Computed properties of HfSn2Se5Te (Cm)

This crystal was modelled from HfPt2Se5Te (Cm; itself made from PtSe2 by substitution) by replacing Pt by Sn.

The geometry is from r2SCAN+rVV10 (our DFT code, 500 eV cutoff) under symmetry constraints. Values from rVV10 (our DFT code) follow a separate relaxation.

Computing times, on virtual CPUs of a shared AMD EPYC server
Method | k-points | One run
r2SCAN+rVV10 (our DFT code) | 8×8×4 | 2 min on 2 CPUs
rVV10 (our DFT code) | 8×8×4 | 2.5 min on 1 CPU
r2SCAN+SOC (our DFT code) | 8×8×4 | 2.9 min on 6 CPUs
mTASK (VASP) | 8×8×4 | not given
HSE06 (our DFT code) | 5×5×2 | 2.6 min on 2 CPUs
One run is the wall time to compute the 9-atom cell from scratch, at fixed geometry with those k-points, plus any analysis of its bands, orbitals and charges, which differs between methods.

The density of states is a broadened average over interpolated bands, and can be 20% or more from the value at the Fermi level itself.

Property | Method and value
Formation energy (eV/atom) | r2SCAN+rVV10 gives −0.699, rVV10 gives −0.536
Volume per atom (Å³) | r2SCAN+rVV10 gives 27.46, rVV10 gives 28.10
Bulk modulus (GPa) | rVV10 gives 31
Density of states at E_F (states/eV per atom) | r2SCAN+rVV10 gives 0.22, rVV10 gives 0.30
Shear modulus (GPa) | rVV10 gives 12
Highest phonon at Γ (cm⁻¹) | r2SCAN+rVV10 gives 232, rVV10 gives 204

It has no band gap in r2SCAN+rVV10.

At 0 K, r2SCAN+rVV10 finds no imaginary vibration at the zone centre.

The crystal is monoclinic (Cm). Its primitive cell in extended XYZ format, in Å:
9
Lattice="7.2669 -1.8921 -0.1314 7.2669 1.8921 -0.1314 -2.2757 0 9.03" pbc="T T T"
Se 2.47 0 1.178
Se 9.829 0 7.471
Se 5.853 0 7.168
Se 11.403 0 4.038
Se 6.403 0 1.607
Te 0.72 0 4.907
Hf 3.509 0 5.929
Sn 14.477 0 -0.251
Sn 8.902 0 2.759